Pb2FeV2O8 (P21/m)

The starting structure is that of Pb2MnV2O8 (P21/m), with Mn replaced by Fe.

Method
VASP relaxed the atoms and the lattice in PBE+U, with PBE PAW potentials (O, V_pv, Fe_pv, Pb_d), a 520 eV cutoff, Gaussian smearing of 0.05 eV, U = 3.25 eV on V d, U = 5.3 eV on Fe d and 3×4×3 k-points along the computed cell's own vectors. r2SCAN was run once at that geometry, with no U, from the same starting spins. The spins are collinear and spin–orbit coupling is left out, so no moment has an orbital part. An atom's moment is the part within a sphere round it, so the atoms' moments needn't add up to the cell's. In a test, such moments on V to Ni lay typically 0.2 to 0.4 μB from measured ordered moments. In a test, a search of spin orders like the one below ended with antiparallel spins for three in four known antiferromagnets, and with parallel ones for seven in eight ferromagnets.

Computing times, on virtual CPUs of a shared server
Method | k-points | Work | Runs | Total CPU time
PBE+U (VASP) | 3×4×3 | 1 cell of 26 atoms, relaxed | 5 | 7.1 h
r2SCAN (VASP) | 3×4×3 | 1 cell of 26 atoms, fixed geometry | 1 | 2.8 h
A total includes any relaxation, mostly from another method's geometry, and further runs for band edges, spin states, other properties or references, whose cells and meshes can differ.

A machine-learned potential finds that the relaxed structure, once disturbed, distorts and gains about 5 meV per atom or more. The PBE+U formation energy is against the pure elements, each relaxed by the same method but with no U on V or Fe. It includes the fitted corrections of Wang et al. (2021) that the Materials Project uses: −0.687 eV for each O, −1.700 eV for each V and −2.256 eV for each Fe. In a test on known compounds, such values lay typically 0.05 eV per atom from measured enthalpies, and over 0.18 in one case of ten. It doesn't show whether the crystal is stable against other compounds.

Structure
The crystal is monoclinic (P21/m). Its 26-atom cell in JSON:
{"lattice_angstrom": [[7.5682, 0.0, 0.0186], [0.0, 6.4811, 0.0], [-3.5127, 0.0, 8.37]], "species": ["O", "O", "O", "O", "O", "O", "O", "O", "O", "O", "O", "O", "O", "O", "O", "O", "V", "V", "V", "V", "Fe", "Fe", "Pb", "Pb", "Pb", "Pb"], "fractional": [[0.2221, 0.75, 0.048], [0.7779, 0.25, 0.952], [0.5788, 0.75, 0.0412], [0.4212, 0.25, 0.9588], [0.9755, 0.75, 0.4848], [0.0245, 0.25, 0.5152], [0.3238, 0.75, 0.4428], [0.6762, 0.25, 0.5572], [0.5219, 0.5212, 0.2876], [0.4781, 0.4788, 0.7124], [0.4781, 0.0212, 0.7124], [0.5219, 0.9788, 0.2876], [0.9829, 0.5375, 0.2122], [0.0171, 0.4625, 0.7878], [0.0171, 0.0375, 0.7878], [0.9829, 0.9625, 0.2122], [0.0661, 0.75, 0.3418], [0.9339, 0.25, 0.6582], [0.463, 0.75, 0.1715], [0.537, 0.25, 0.8285], [0.5, 0.5, 0.5], [0.5, 0.0, 0.5], [0.236, 0.75, 0.7625], [0.764, 0.25, 0.2375], [0.8502, 0.75, 0.9682], [0.1498, 0.25, 0.0318]]}

Spin moments in μB, in the same order of atoms:
PBE+U: 0.00 0.00 0.00 0.00 0.00 0.00 0.00 0.00 0.02 0.02 −0.02 −0.02 0.00 0.00 0.00 0.00 0.00 0.00 0.00 0.00 3.72 −3.72 0.00 0.00 0.00 0.00
r2SCAN: 0.00 0.00 0.00 0.00 0.00 0.00 0.00 0.00 0.04 0.04 −0.04 −0.04 0.00 0.00 0.00 0.00 0.00 0.00 0.00 0.00 3.60 −3.60 0.00 0.00 0.00 0.00

Results
Property | Method and value
Net spin moment of the 26-atom cell | PBE+U gives 0.00 μB, r2SCAN gives 0.00 μB
Formation energy | PBE+U gives −2.036 eV/atom
Volume | PBE+U gives 15.81 Å³ per atom

In PBE+U the state given has antiparallel spins that cancel, and a gap at the computed k-points. Its spins started with sizes of 5 μB on Fe. The crystal was first relaxed from a start with parallel spins, and one other pattern of signs was then tried at that geometry. That lay 7 meV per atom of Fe below the first state, so it was relaxed in its turn and is the one given. The first had parallel spins, with a net moment of 8.00 μB for this cell. So small a difference leaves the true order open. The relaxation kept the symmetry of the atoms and their starting spins. Any distortions of under 0.02 Å were then averaged out.